Relaxed structures: Hf2CoCu3Al2

One point defect at a time was put into Hf2CoCu3Al2: Cu vacancy (next to 3 Al, 1 Co, 3 Cu and 4 Hf); Al-on-Cu antisite (next to 3 Al, 1 Co, 3 Cu and 4 Hf); Hf vacancy (8-fold site). The perfect cell has 32 atoms. Its lattice was held, and the atoms relaxed.

A neutral Cu vacancy (next to 3 Al, 1 Co, 3 Cu and 4 Hf) in Hf2CoCu3Al2 (P3m1), 32-atom cell, relaxed in r2SCAN:
{"group": "P3m1", "cell": {"a": 8.263, "c": 7.978}, "sites": [["Al", "1b", "1/3", "2/3", 0.2702], ["Al", "1b", "1/3", "2/3", 0.715], ["Al", "3d", 0.3308, 0.1654, 0.7418], ["Al", "3d", 0.3349, 0.1674, 0.2497], ["Co", "1c", "2/3", "1/3", 0.6913], ["Co", "3d", 0.1671, 0.3342, 0.6743], ["Cu", "1a", 0, 0, 0.1664], ["Cu", "1a", 0, 0, 0.845], ["Cu", "3d", 0.0026, 0.5013, 0.8424], ["Cu", "3d", 0.0057, 0.5028, 0.1671], ["Cu", "3d", 0.167, 0.3339, 0.3451], ["Hf", "1a", 0, 0, 0.514], ["Hf", "1c", "2/3", "1/3", 0.0154], ["Hf", "3d", 0.1685, 0.337, 0.9992], ["Hf", "3d", 0.5127, 0.0253, 0.5117]]}

A neutral Cu vacancy (next to 3 Al, 1 Co, 3 Cu and 4 Hf) in Hf2CoCu3Al2 (P3m1), 32-atom cell, relaxed in PBEsol:
{"group": "P3m1", "cell": {"a": 8.249, "c": 7.905}, "sites": [["Al", "1a", 0, 0, 0.2713], ["Al", "1a", 0, 0, 0.7148], ["Al", "3d", 0.003, 0.5015, 0.7434], ["Al", "3d", 0.5012, 0.0024, 0.2497], ["Co", "1c", "2/3", "1/3", 0.692], ["Co", "3d", 0.1662, 0.3324, 0.6736], ["Cu", "1b", "1/3", "2/3", 0.1666], ["Cu", "1b", "1/3", "2/3", 0.8461], ["Cu", "3d", 0.1664, 0.3328, 0.3457], ["Cu", "3d", 0.3274, 0.1637, 0.166], ["Cu", "3d", 0.3307, 0.1654, 0.8423], ["Hf", "1b", "1/3", "2/3", 0.5138], ["Hf", "1c", "2/3", "1/3", 0.0152], ["Hf", "3d", 0.1646, 0.3292, 0.9993], ["Hf", "3d", 0.3597, 0.1798, 0.5105]]}

A neutral Al-on-Cu antisite (next to 3 Al, 1 Co, 3 Cu and 4 Hf) in Hf2CoCu3Al2 (P3m1), 32-atom cell, relaxed in r2SCAN:
{"group": "P3m1", "cell": {"a": 8.263, "c": 7.978}, "sites": [["Al", "1b", "1/3", "2/3", 0.2386], ["Al", "1b", "1/3", "2/3", 0.7603], ["Al", "1c", "2/3", "1/3", 0.3627], ["Al", "3d", 0.3262, 0.1631, 0.2417], ["Al", "3d", 0.3345, 0.1672, 0.7367], ["Co", "1c", "2/3", "1/3", 0.6663], ["Co", "3d", 0.1669, 0.3339, 0.6785], ["Cu", "1a", 0, 0, 0.1653], ["Cu", "1a", 0, 0, 0.8439], ["Cu", "3d", 0.1655, 0.331, 0.3424], ["Cu", "3d", 0.5018, 0.0035, 0.8453], ["Cu", "3d", 0.503, 0.0059, 0.1714], ["Hf", "1a", 0, 0, 0.5158], ["Hf", "1c", "2/3", "1/3", 0.9956], ["Hf", "3d", 0.0241, 0.5121, 0.5186], ["Hf", "3d", 0.167, 0.3339, 0.001]]}

A neutral Al-on-Cu antisite (next to 3 Al, 1 Co, 3 Cu and 4 Hf) in Hf2CoCu3Al2 (P3m1), 32-atom cell, relaxed in PBEsol:
{"group": "P3m1", "cell": {"a": 8.249, "c": 7.905}, "sites": [["Al", "1a", 0, 0, 0.2393], ["Al", "1a", 0, 0, 0.7602], ["Al", "1c", "2/3", "1/3", 0.3632], ["Al", "3d", 0.0073, 0.5036, 0.2419], ["Al", "3d", 0.5006, 0.0012, 0.7369], ["Co", "1c", "2/3", "1/3", 0.6672], ["Co", "3d", 0.1664, 0.3328, 0.6778], ["Cu", "1b", "1/3", "2/3", 0.1646], ["Cu", "1b", "1/3", "2/3", 0.8437], ["Cu", "3d", 0.1677, 0.3355, 0.3432], ["Cu", "3d", 0.3366, 0.1683, 0.846], ["Cu", "3d", 0.3386, 0.1693, 0.1706], ["Hf", "1b", "1/3", "2/3", 0.5147], ["Hf", "1c", "2/3", "1/3", 0.9962], ["Hf", "3d", 0.1667, 0.3333, 0.001], ["Hf", "3d", 0.31, 0.155, 0.5181]]}

A neutral Hf vacancy (8-fold site) in Hf2CoCu3Al2 (P3m1), 32-atom cell, relaxed in r2SCAN:
{"group": "P3m1", "cell": {"a": 8.263, "c": 7.978}, "sites": [["Al", "1b", "1/3", "2/3", 0.2524], ["Al", "1b", "1/3", "2/3", 0.7378], ["Al", "3d", 0.3321, 0.166, 0.7442], ["Al", "3d", 0.3351, 0.1675, 0.2458], ["Co", "1c", "2/3", "1/3", 0.6816], ["Co", "3d", 0.1656, 0.3312, 0.6736], ["Cu", "1a", 0, 0, 0.1676], ["Cu", "1a", 0, 0, 0.8454], ["Cu", "1c", "2/3", "1/3", 0.3333], ["Cu", "3d", 0, 0.5, 0.1702], ["Cu", "3d", 0.1662, 0.3325, 0.3427], ["Cu", "3d", 0.5012, 0.0024, 0.8482], ["Hf", "1a", 0, 0, 0.5163], ["Hf", "3d", 0.1683, 0.3366, 0.999], ["Hf", "3d", 0.5034, 0.0069, 0.5166]]}

A neutral Hf vacancy (8-fold site) in Hf2CoCu3Al2 (P3m1), 32-atom cell, relaxed in PBEsol:
{"group": "P3m1", "cell": {"a": 8.249, "c": 7.905}, "sites": [["Al", "1a", 0, 0, 0.2541], ["Al", "1a", 0, 0, 0.7375], ["Al", "3d", 0.0009, 0.5005, 0.7463], ["Al", "3d", 0.501, 0.002, 0.244], ["Co", "1c", "2/3", "1/3", 0.6801], ["Co", "3d", 0.1677, 0.3355, 0.6732], ["Cu", "1b", "1/3", "2/3", 0.1673], ["Cu", "1b", "1/3", "2/3", 0.846], ["Cu", "1c", "2/3", "1/3", 0.3333], ["Cu", "3d", 0.1672, 0.3343, 0.3436], ["Cu", "3d", 0.333, 0.1665, 0.1696], ["Cu", "3d", 0.3364, 0.1682, 0.8487], ["Hf", "1b", "1/3", "2/3", 0.5157], ["Hf", "3d", 0.1649, 0.3299, 0.9991], ["Hf", "3d", 0.341, 0.1705, 0.5159]]}
